Relaxed structures: ZnS

The crystal structure of ZnS was changed from P63mc (form 1) to P63mc (form 2), R3m or wurtzite. The composition was held, and the atoms and the lattice relaxed within each structure's symmetry.

ZnS (P63mc), started as P63mc (form 1), relaxed in PBE+D3 (SIESTA):
{"group": "P6_3mc", "cell": {"a": 3.829, "c": 12.522}, "sites": [["S", "2a", 0, 0, 0.3127], ["S", "2b", "1/3", "2/3", 0.5624], ["Zn", "2a", 0, 0, 0.5], ["Zn", "2b", "1/3", "2/3", 0.7499]]}

ZnS (R3m), relaxed in PBE+D3 (SIESTA):
{"group": "R3m", "cell": {"a": 3.829, "c": 46.944}, "sites": [["S", "3a", 0, 0, 0.0834], ["S", "3a", 0, 0, 0.2167], ["S", "3a", 0, 0, 0.4833], ["S", "3a", 0, 0, 0.6833], ["S", "3a", 0, 0, 0.95], ["Zn", "3a", 0, 0, 0.1333], ["Zn", "3a", 0, 0, 0.2667], ["Zn", "3a", 0, 0, 0.5333], ["Zn", "3a", 0, 0, 0.7333], ["Zn", "3a", 0, 0, 0]]}
